Crystal record: VCrIr3Ni3 (P-6m2)

VCrIr3Ni3 was modelled from Cr2Ir3Co3 (P-6m2) by replacing 50% of the Cr by V in an ordered pattern, then replacing Co by Ni.

How was it computed?
Our DFT code relaxed the cell in r2SCAN, with our DFT code's soft PAW datasets, plane waves to 500 eV, Gaussian smearing of 0.1 eV. A copy was also relaxed with PBEsol (our DFT code).

Computing times, on virtual CPUs of a shared AMD EPYC server
Method | k-points | One run
r2SCAN (our DFT code) | 9×9×9 | 3.2 min on 1 CPU
PBEsol (our DFT code) | 9×9×9 | 98 s on 1 CPU
LAK (VASP) | 9×9×9 | not given
mBEEF (VASP) | 9×9×9 | not given
PBEsol+DMFT (w2dynamics) | 12×10×10 | not given
One run is the wall time to compute the 8-atom cell from scratch, at fixed geometry with those k-points, plus any analysis of its bands, orbitals and charges, which differs between methods. DMFT's k-points and times are for primitive cells, which can have fewer atoms, and one run covers its bands and all the iterations of its loop.

r2SCAN tends to overstate a metal's moments. Bulk VCrIr3Ni3 was computed with parallel spins. At its relaxed geometry under PBEsol, the lower of two antiparallel starts ends about 20 meV per magnetic atom higher, and no other order was tried. That test may not hold for r2SCAN, which finds much larger moments.

Where are the atoms?
The crystal is hexagonal (P-6m2). Its primitive cell in JSON:
{"lattice_angstrom": [[5.3102, 0.0, 0.0], [-2.6551, 4.5988, 0.0], [0.0, 0.0, 4.1222]], "species": ["V", "Cr", "Ni", "Ni", "Ni", "Ir", "Ir", "Ir"], "fractional": [[0.0, 0.0, 0.0], [0.3333, 0.6667, 0.5], [0.4977, 0.5023, 0.0], [0.0046, 0.5023, 0.0], [0.4977, 0.9954, 0.0], [0.8309, 0.1691, 0.5], [0.3383, 0.1691, 0.5], [0.8309, 0.6617, 0.5]]}

What does the calculation predict?
Property | r2SCAN | PBEsol
Formation energy (eV/atom) | −0.234 | −0.240
Spin moment per atom (μB) | 0.39 | 0.14
Volume per atom (Å³) | 12.58 | 12.29
Bulk modulus (GPa) | n/a | 290

It has no band gap in r2SCAN, and the states at the Fermi level are mainly Ni d, Ir d and Cr d. The hybrid HISS in our DFT code has no result, as its electronic state failed the program's own checks. The hybrid HSE06 in our DFT code has no result, as its electronic state failed the program's own checks. Dynamical mean-field theory (PBEsol+DMFT in w2dynamics; U = 4.5 eV and J = 0.7 eV on Cr d; U = 8.5 eV and J = 0.93 eV on Ni d; U = 4.9 eV and J = 0.64 eV on V d) describes the paramagnet at 600 K. Such results depend on U and J. The paramagnet is a metal whose quasiparticles are damped, so its mass enhancement is rough. It has a mass enhancement of 1.7 and unscreened d moments of up to 1.2 μB.

What is known of its stability?
At 0 K, r2SCAN finds no imaginary vibration at the zone centre.